Computed properties of Ti2Co4GaAl (I-4m2)

This crystal was modelled from Ti2Co4GaAl (P4/mmm) by rearranging the Ti and Ga atoms into a pattern of space group I-4m2.

Structure relaxed by r2SCAN in the program VASP. Relaxed separately: PBEsol (VASP) and the machine-learned potential PET-OMat-S.

Computing times, on virtual CPUs of a shared AMD EPYC server
Method | k-points | One run
r2SCAN (VASP) | 6×6×6 | not given
r2SCAN (GPAW) | 6×6×6 | 22 min on 8 CPUs
PBEsol (VASP) | 6×6×6 | not given
MS-B86bl (VASP) | 6×6×6 | not given
PET-OMat-S | n/a | under 1 s on 1 CPU
PBEsol+DMFT (w2dynamics) | 6×6×6 | not given
One run is the wall time to compute the 16-atom cell from scratch, at fixed geometry with those k-points, plus any analysis of its bands, orbitals and charges, which differs between methods. DMFT's k-points and times are for primitive cells, which can have fewer atoms, and one run covers its bands and all the iterations of its loop.

r2SCAN tends to overstate a metal's moments. Bulk Ti2Co4GaAl (I-4m2 order) was computed with parallel spins. At its relaxed geometry under PBEsol, one antiparallel start ends within 15 meV per magnetic atom, so the true order is left open. That test may not hold for r2SCAN, which finds much larger moments.

data_Ti2Co4GaAl
_symmetry_space_group_name_H-M 'I-4m2'
_symmetry_Int_Tables_number 119
_cell_length_a 5.819
_cell_length_b 5.819
_cell_length_c 11.66
_cell_angle_alpha 90
_cell_angle_beta 90
_cell_angle_gamma 90
loop_
_atom_site_label
_atom_site_fract_x
_atom_site_fract_y
_atom_site_fract_z
Al1 0.5 0 0.0008
Ti1 0 0 0
Ga1 0 0 0.5
Ti2 0.5 0 0.25
Ga2 0 0.5 0.25
Co1 0.2493 0.2458 0.1252
Ti3 0 0 0.2532

At 0 K, PET-OMat-S finds no imaginary vibration in a supercell of 64 atoms. In r2SCAN another ordering, of space group P4/mmm, lies 104 meV/atom lower.

Formation energy (eV/atom): PBEsol gives −0.511, PET-OMat-S gives −0.481
Spin moment per atom (μB): PBEsol gives 0.19
Volume per atom (Å³): PBEsol gives 11.99, PET-OMat-S gives 12.49
Bulk modulus (GPa): PET-OMat-S gives 166

Dynamical mean-field theory (PBEsol+DMFT in w2dynamics; U = 7.3 eV and J = 0.88 eV on Co d; U = 3.7 eV and J = 0.57 eV on Ti d) describes the paramagnet at 600 K. Such results depend on U and J. The paramagnet is a Fermi liquid. It has a mass enhancement of 1.5 and no large unscreened d moment.